Relaxed structures: TaNbO4

In TaNbO4, every Nb atom was replaced by Ti, V, W or Ir. Each began in the structure of TaNbO4, and the atoms and the lattice relaxed within its symmetry.

TaIrO4 (Cmmm), relaxed in PBE (VASP):
{"group": "Cmmm", "cell": {"a": 6.595, "b": 6.672, "c": 3.159}, "sites": [["Ir", "2b", 0, 0.5, 0], ["O", "4h", 0.1972, 0.5, 0.5], ["O", "4i", 0, 0.1922, 0], ["Ta", "2d", 0, 0, 0.5]]}

TaIrO4 (Cmmm), held on the lattice of TaNbO4, spin-polarized, relaxed in PBE (VASP):
{"group": "Cmmm", "cell": {"a": 7.033, "b": 7.037, "c": 2.91}, "sites": [["Ir", "2b", 0, 0.5, 0], ["O", "4g", 0.2001, 0, 0], ["O", "4j", 0, 0.2909, 0.5], ["Ta", "2d", 0, 0, 0.5]]}
